Relaxed structures: Zr2Al3

In Zr2Al3, every Zr atom was replaced by Sc, Nb or Ta. Each began in the structure of Zr2Al3, and the atoms and the lattice relaxed within its symmetry.

Zr2Al3 (P4/m), relaxed in optB88-vdW (VASP):
{"group": "P4/m", "cell": {"a": 6.67, "c": 4.204}, "sites": [["Al", "1a", 0, 0, 0], ["Al", "1d", 0.5, 0.5, 0.5], ["Al", "4k", 0.0997, 0.6911, 0.5], ["Zr", "4j", 0.1954, 0.3741, 0]]}

Zr2Al3 (P4/m), relaxed in r2SCAN-L (VASP):
{"group": "P4/m", "cell": {"a": 6.645, "c": 4.176}, "sites": [["Al", "1a", 0, 0, 0], ["Al", "1d", 0.5, 0.5, 0.5], ["Al", "4k", 0.1002, 0.6904, 0.5], ["Zr", "4j", 0.1951, 0.3737, 0]]}

Zr2Al3 (P4/m), relaxed in rSCAN (GPAW):
{"group": "P4/m", "cell": {"a": 6.65, "c": 4.188}, "sites": [["Al", "1a", 0, 0, 0], ["Al", "1d", 0.5, 0.5, 0.5], ["Al", "4k", 0.0992, 0.6923, 0.5], ["Zr", "4j", 0.1952, 0.3743, 0]]}

Zr2Al3 (P4/m), relaxed in HSE06 (our DFT code):
{"group": "P4/m", "cell": {"a": 6.651, "c": 4.189}, "sites": [["Al", "1a", 0, 0, 0], ["Al", "1d", 0.5, 0.5, 0.5], ["Al", "4k", 0.1, 0.6907, 0.5], ["Zr", "4j", 0.1951, 0.3737, 0]]}

Zr2Al3 (P4/m), relaxed in HISS+SOC (our DFT code):
{"group": "P4/m", "cell": {"a": 6.642, "c": 4.188}, "sites": [["Al", "1a", 0, 0, 0], ["Al", "1d", 0.5, 0.5, 0.5], ["Al", "4k", 0.0999, 0.6904, 0.5], ["Zr", "4j", 0.1951, 0.3733, 0]]}

Zr2Al3 (P4/m), relaxed in LDA (CP2K):
{"group": "P4/m", "cell": {"a": 6.551, "c": 4.119}, "sites": [["Al", "1a", 0, 0, 0], ["Al", "1d", 0.5, 0.5, 0.5], ["Al", "4k", 0.0988, 0.6929, 0.5], ["Zr", "4j", 0.1955, 0.3752, 0]]}

Sc2Al3 (P4/m), relaxed in PBEsol (our DFT code):
{"group": "P4/m", "cell": {"a": 6.66, "c": 4.126}, "sites": [["Al", "1a", 0, 0, 0], ["Al", "1d", 0.5, 0.5, 0.5], ["Al", "4k", 0.0963, 0.6974, 0.5], ["Sc", "4j", 0.1977, 0.3781, 0]]}

Sc2Al3 (P4/m), relaxed in optB88-vdW (VASP):
{"group": "P4/m", "cell": {"a": 6.702, "c": 4.168}, "sites": [["Al", "1a", 0, 0, 0], ["Al", "1d", 0.5, 0.5, 0.5], ["Al", "4k", 0.0969, 0.6954, 0.5], ["Sc", "4j", 0.1976, 0.377, 0]]}

Sc2Al3 (P4/m), relaxed in r2SCAN-L (VASP):
{"group": "P4/m", "cell": {"a": 6.667, "c": 4.134}, "sites": [["Al", "1a", 0, 0, 0], ["Al", "1d", 0.5, 0.5, 0.5], ["Al", "4k", 0.0953, 0.6989, 0.5], ["Sc", "4j", 0.1973, 0.3773, 0]]}

Sc2Al3 (P4/m), relaxed in rSCAN (GPAW):
{"group": "P4/m", "cell": {"a": 6.692, "c": 4.167}, "sites": [["Al", "1a", 0, 0, 0], ["Al", "1d", 0.5, 0.5, 0.5], ["Al", "4k", 0.0962, 0.6973, 0.5], ["Sc", "4j", 0.1974, 0.3772, 0]]}

Sc2Al3 (P4/m), relaxed in HSE06 (our DFT code):
{"group": "P4/m", "cell": {"a": 6.701, "c": 4.18}, "sites": [["Al", "1a", 0, 0, 0], ["Al", "1d", 0.5, 0.5, 0.5], ["Al", "4k", 0.097, 0.6951, 0.5], ["Sc", "4j", 0.197, 0.376, 0]]}

Sc2Al3 (P4/m), relaxed in HISS+SOC (our DFT code):
{"group": "P4/m", "cell": {"a": 6.688, "c": 4.178}, "sites": [["Al", "1a", 0, 0, 0], ["Al", "1d", 0.5, 0.5, 0.5], ["Al", "4k", 0.097, 0.695, 0.5], ["Sc", "4j", 0.1969, 0.376, 0]]}

Sc2Al3 (P4/m), relaxed in LDA (CP2K):
{"group": "P4/m", "cell": {"a": 6.58, "c": 4.072}, "sites": [["Al", "1a", 0, 0, 0], ["Al", "1d", 0.5, 0.5, 0.5], ["Al", "4k", 0.0959, 0.6979, 0.5], ["Sc", "4j", 0.198, 0.3782, 0]]}

Nb2Al3 (P4/m), relaxed in r2SCAN (our DFT code):
{"group": "P4/m", "cell": {"a": 6.344, "c": 4.065}, "sites": [["Al", "1a", 0, 0, 0], ["Al", "1d", 0.5, 0.5, 0.5], ["Al", "4k", 0.0996, 0.6882, 0.5], ["Nb", "4j", 0.1963, 0.3747, 0]]}

Nb2Al3 (P4/m), relaxed in PBEsol (our DFT code):
{"group": "P4/m", "cell": {"a": 6.308, "c": 4.057}, "sites": [["Al", "1a", 0, 0, 0], ["Al", "1d", 0.5, 0.5, 0.5], ["Al", "4k", 0.1, 0.6884, 0.5], ["Nb", "4j", 0.1961, 0.3756, 0]]}

Nb2Al3 (P4/m), relaxed in optB88-vdW (VASP):
{"group": "P4/m", "cell": {"a": 6.356, "c": 4.088}, "sites": [["Al", "1a", 0, 0, 0], ["Al", "1d", 0.5, 0.5, 0.5], ["Al", "4k", 0.1002, 0.6874, 0.5], ["Nb", "4j", 0.196, 0.3743, 0]]}

Nb2Al3 (P4/m), relaxed in r2SCAN-L (VASP):
{"group": "P4/m", "cell": {"a": 6.33, "c": 4.061}, "sites": [["Al", "1a", 0, 0, 0], ["Al", "1d", 0.5, 0.5, 0.5], ["Al", "4k", 0.0993, 0.6886, 0.5], ["Nb", "4j", 0.1961, 0.3742, 0]]}

Nb2Al3 (P4/m), relaxed in HSE06 (our DFT code):
{"group": "P4/m", "cell": {"a": 6.331, "c": 4.057}, "sites": [["Al", "1a", 0, 0, 0], ["Al", "1d", 0.5, 0.5, 0.5], ["Al", "4k", 0.0999, 0.6871, 0.5], ["Nb", "4j", 0.1961, 0.3743, 0]]}

Nb2Al3 (P4/m), relaxed in HISS+SOC (our DFT code):
{"group": "P4/m", "cell": {"a": 6.319, "c": 4.046}, "sites": [["Al", "1a", 0, 0, 0], ["Al", "1d", 0.5, 0.5, 0.5], ["Al", "4k", 0.0997, 0.6871, 0.5], ["Nb", "4j", 0.1961, 0.3743, 0]]}

Ta2Al3 (P4/m), relaxed in r2SCAN (our DFT code):
{"group": "P4/m", "cell": {"a": 6.305, "c": 4.076}, "sites": [["Al", "1a", 0, 0, 0], ["Al", "1d", 0.5, 0.5, 0.5], ["Al", "4k", 0.0997, 0.6889, 0.5], ["Ta", "4j", 0.1979, 0.3784, 0]]}

Ta2Al3 (P4/m), relaxed in optB88-vdW (VASP):
{"group": "P4/m", "cell": {"a": 6.33, "c": 4.104}, "sites": [["Al", "1a", 0, 0, 0], ["Al", "1d", 0.5, 0.5, 0.5], ["Al", "4k", 0.1, 0.6884, 0.5], ["Ta", "4j", 0.1978, 0.3784, 0]]}

Ta2Al3 (P4/m), relaxed in r2SCAN-L (VASP):
{"group": "P4/m", "cell": {"a": 6.3, "c": 4.071}, "sites": [["Al", "1a", 0, 0, 0], ["Al", "1d", 0.5, 0.5, 0.5], ["Al", "4k", 0.0993, 0.6895, 0.5], ["Ta", "4j", 0.1976, 0.3778, 0]]}

Ta2Al3 (P4/m), relaxed in rSCAN (GPAW):
{"group": "P4/m", "cell": {"a": 6.307, "c": 4.08}, "sites": [["Al", "1a", 0, 0, 0], ["Al", "1d", 0.5, 0.5, 0.5], ["Al", "4k", 0.0999, 0.6884, 0.5], ["Ta", "4j", 0.1976, 0.378, 0]]}

Ta2Al3 (P4/m), relaxed in HSE06 (our DFT code):
{"group": "P4/m", "cell": {"a": 6.311, "c": 4.073}, "sites": [["Al", "1a", 0, 0, 0], ["Al", "1d", 0.5, 0.5, 0.5], ["Al", "4k", 0.0999, 0.6877, 0.5], ["Ta", "4j", 0.1977, 0.3775, 0]]}

Ta2Al3 (P4/m), relaxed in HISS+SOC (our DFT code):
{"group": "P4/m", "cell": {"a": 6.296, "c": 4.059}, "sites": [["Al", "1a", 0, 0, 0], ["Al", "1d", 0.5, 0.5, 0.5], ["Al", "4k", 0.1, 0.6873, 0.5], ["Ta", "4j", 0.1976, 0.3769, 0]]}

Nb2Al3 (P4/m), held on the lattice of Zr2Al3, relaxed in r2SCAN (our DFT code):
{"group": "P4/m", "cell": {"a": 6.657, "c": 4.19}, "sites": [["Al", "1a", 0, 0, 0], ["Al", "1d", 0.5, 0.5, 0.5], ["Al", "4k", 0.1025, 0.6809, 0.5], ["Nb", "4j", 0.1958, 0.3727, 0]]}

Nb2Al3 (P4/m), held on the lattice of Zr2Al3, relaxed in PBEsol (our DFT code):
{"group": "P4/m", "cell": {"a": 6.615, "c": 4.158}, "sites": [["Al", "1a", 0, 0, 0], ["Al", "1d", 0.5, 0.5, 0.5], ["Al", "4k", 0.1026, 0.6816, 0.5], ["Nb", "4j", 0.1959, 0.3734, 0]]}

Nb2Al3 (P4/m), held on the lattice of Zr2Al3, relaxed in optB88-vdW (VASP):
{"group": "P4/m", "cell": {"a": 6.67, "c": 4.204}, "sites": [["Al", "1a", 0, 0, 0], ["Al", "1d", 0.5, 0.5, 0.5], ["Al", "4k", 0.1034, 0.6795, 0.5], ["Nb", "4j", 0.1959, 0.3714, 0]]}

Nb2Al3 (P4/m), held on the lattice of Zr2Al3, relaxed in r2SCAN-L (VASP):
{"group": "P4/m", "cell": {"a": 6.645, "c": 4.176}, "sites": [["Al", "1a", 0, 0, 0], ["Al", "1d", 0.5, 0.5, 0.5], ["Al", "4k", 0.1031, 0.6809, 0.5], ["Nb", "4j", 0.1955, 0.3718, 0]]}

Nb2Al3 (P4/m), held on the lattice of Zr2Al3, relaxed in rSCAN (GPAW):
{"group": "P4/m", "cell": {"a": 6.65, "c": 4.189}, "sites": [["Al", "1a", 0, 0, 0], ["Al", "1d", 0.5, 0.5, 0.5], ["Al", "4k", 0.1028, 0.6804, 0.5], ["Nb", "4j", 0.1958, 0.3722, 0]]}

Nb2Al3 (P4/m), held on the lattice of Zr2Al3, relaxed in HSE06 (our DFT code):
{"group": "P4/m", "cell": {"a": 6.65, "c": 4.189}, "sites": [["Al", "1a", 0, 0, 0], ["Al", "1d", 0.5, 0.5, 0.5], ["Al", "4k", 0.1027, 0.6803, 0.5], ["Nb", "4j", 0.1958, 0.3731, 0]]}

Nb2Al3 (P4/m), held on the lattice of Zr2Al3, relaxed in HISS+SOC (our DFT code):
{"group": "P4/m", "cell": {"a": 6.642, "c": 4.188}, "sites": [["Al", "1a", 0, 0, 0], ["Al", "1d", 0.5, 0.5, 0.5], ["Al", "4k", 0.1025, 0.6803, 0.5], ["Nb", "4j", 0.1959, 0.3736, 0]]}
